Computed properties of Ga2CGe (P63/mmc)

Ga2CGe was built from Ti2CGe (P63/mmc) by replacing Ti by Ga.

VASP relaxed the cell in PBE, with PBE PAW potentials (C, Ga_d, Ge_d), a 520 eV cutoff, Gaussian smearing of 0.1 eV. A copy was also relaxed with the machine-learned potential PET-OMat-S.

Computing times, on virtual CPUs of a shared server
Method | k-points | One run
PBE (VASP) | 13×13×3 | not given
r2SCAN (GPAW) | 13×13×3 | 2.6 min on 2 CPUs
PET-OMat-S | n/a | under 1 s on 1 CPU
One run is the wall time to compute the 8-atom cell from scratch, at fixed geometry with those k-points, plus any analysis of its bands, orbitals and charges, which differs between methods.

A machine-learned potential finds that this structure, once disturbed, distorts and gains at least 101 meV per atom. The density of states is a broadened average over interpolated bands, and can be 20% or more from the value at the Fermi level itself. The formation energy's elemental references include diamond-cubic C.

The crystal is hexagonal (P63/mmc). Its primitive cell in extended XYZ format, in Å:
8
Lattice="3.2102 0 0 -1.6051 2.7802 0 0 0 13.1768" pbc="T T T"
C 0 0 6.588
C 0 0 0
Ga 1.605 0.927 7.681
Ga 0 1.853 5.496
Ga 0 1.853 1.093
Ga 1.605 0.927 12.084
Ge 1.605 0.927 3.294
Ge 0 1.853 9.883

Property | Method and value
Formation energy (eV/atom) | PBE gives 0.506, PET-OMat-S gives 0.540
Volume per atom (Å³) | PBE gives 14.70, PET-OMat-S gives 14.80
Density of states at E_F (states/eV per atom) | PBE gives 0.22

It has no band gap in PBE.

At 0 K, PET-OMat-S finds it unstable against strain. In PBE it is unstable against its elements.